Relaxed structures: RbNaHg2Br6

Films of RbNaHg2Br6 were cut with (10-10) or (11-20) faces. Each has the bulk's composition, and bare surfaces. Indices refer to the conventional cell of the ordered crystal (R-3). The in-plane lattice was held at the bulk's, and all atoms relaxed.

RbNaHg2Br6 (R-3), relaxed in HSE06:
{"group": "R-3", "cell": {"a": 7.219, "c": 25.237}, "sites": [["Br", "18f", 0.0056, 0.6538, 0.5627], ["Hg", "6c", 0, 0, 0.1711], ["Na", "3b", 0, 0, 0.5], ["Rb", "3a", 0, 0, 0]]}

RbNaHg2Br6 (R-3), relaxed in r2SCAN:
{"group": "R-3", "cell": {"a": 7.169, "c": 25.118}, "sites": [["Br", "18f", 0.0033, 0.3475, 0.5637], ["Hg", "6c", 0, 0, 0.1694], ["Na", "3b", 0, 0, 0.5], ["Rb", "3a", 0, 0, 0]]}

RbNaHg2Br6 (R-3), relaxed in r2SCAN+D3(BJ):
{"group": "R-3", "cell": {"a": 7.099, "c": 24.712}, "sites": [["Br", "18f", 0.001, 0.3438, 0.5651], ["Hg", "6c", 0, 0, 0.1684], ["Na", "3b", 0, 0, 0.5], ["Rb", "3a", 0, 0, 0]]}

The (11-20) surface of RbNaHg2Br6 (R-3), 10.7 Å film, relaxed in HSE06:
30
Lattice="11.8424 -0.0068 0 -3.0367 8.8832 0 0 0 22.6303" pbc="T T F"
Br 4.839 1.581 6.065
Br 8.629 3.283 6.176
Br 0.822 6.149 6.296
Rb 4.012 4.728 7.434
Hg 1.107 8.442 7.452
Hg 7.622 1.703 7.812
Na -1.189 4.7 8.014
Br 4.169 8.184 8.584
Br 8.381 6.304 9.025
Br 1.379 3.93 9.463
Br 5.851 2.851 9.755
Br 9.726 2.553 9.899
Br 0.304 8.549 9.882
Hg 7.92 4.368 10.725
Rb 0 0 11.315
Na 5.921 -0.003 11.315
Hg 0.886 4.509 11.906
Br 8.502 0.327 12.748
Br -0.92 6.324 12.731
Br 2.955 6.026 12.875
Br 7.426 4.946 13.167
Br 0.424 2.572 13.605
Br 4.637 0.692 14.047
Na 9.995 4.177 14.616
Hg 1.184 7.174 14.818
Hg 7.698 0.435 15.178
Rb 4.794 4.148 15.196
Br 7.984 2.728 16.334
Br 0.177 5.594 16.454
Br 3.967 7.296 16.565

The (11-20) surface of RbNaHg2Br6 (R-3), 10.7 Å film, relaxed in r2SCAN:
30
Lattice="11.7723 -0.0178 0 -3.027 8.8333 0 0 0 22.6303" pbc="T T F"
Br 4.857 1.566 6.157
Br 8.541 3.327 6.226
Br 0.904 6.085 6.279
Rb 4.167 4.769 7.487
Hg 1.176 8.336 7.541
Hg 7.497 1.75 7.865
Na -1.143 4.714 8.001
Br 4.167 8.13 8.639
Br 8.301 6.244 9.046
Br 1.456 3.939 9.41
Br 9.755 2.572 9.91
Br 5.803 2.793 9.867
Br 0.288 8.334 9.948
Hg 7.956 4.328 10.819
Rb 0 0 11.315
Na 5.886 -0.009 11.315
Hg 0.789 4.488 11.811
Br 8.457 0.481 12.682
Br -1.01 6.244 12.72
Br 2.942 6.022 12.763
Br 7.29 4.877 13.22
Br 0.444 2.572 13.584
Br 4.579 0.686 13.991
Na 9.888 4.102 14.629
Hg 1.248 7.065 14.766
Hg 7.569 0.48 15.089
Rb 4.578 4.046 15.143
Br 7.841 2.73 16.351
Br 0.204 5.488 16.405
Br 3.888 7.249 16.474

The (11-20) surface of RbNaHg2Br6 (R-3), 10.7 Å film, relaxed in r2SCAN+D3(BJ):
30
Lattice="11.6197 0.0204 0 -2.9593 8.7095 0 0 0 22.6303" pbc="T T F"
Br 5.005 1.761 6.226
Br 8.788 3.296 6.388
Br 1.052 6.114 6.449
Rb 4.244 4.9 7.612
Hg 1.322 8.453 7.586
Hg 7.556 1.945 8.101
Na -0.985 4.819 8.193
Br 4.263 8.149 8.78
Br 8.041 6.276 8.977
Br 1.59 3.496 9.318
Br 0.308 8.189 9.93
Br 5.744 2.856 10.008
Br 9.662 2.809 10.193
Hg 7.778 4.576 10.955
Rb 0 0 11.315
Na 5.81 0.01 11.315
Hg 0.882 4.154 11.675
Br -1.002 5.921 12.437
Br 2.916 5.874 12.623
Br 8.352 0.541 12.701
Br 7.071 5.234 13.312
Br 0.62 2.454 13.654
Br 4.397 0.581 13.85
Na 9.645 3.91 14.437
Hg 1.104 6.785 14.53
Hg 7.338 0.277 15.045
Rb 4.417 3.83 15.018
Br 7.608 2.616 16.181
Br -0.128 5.434 16.242
Br 3.655 6.969 16.405
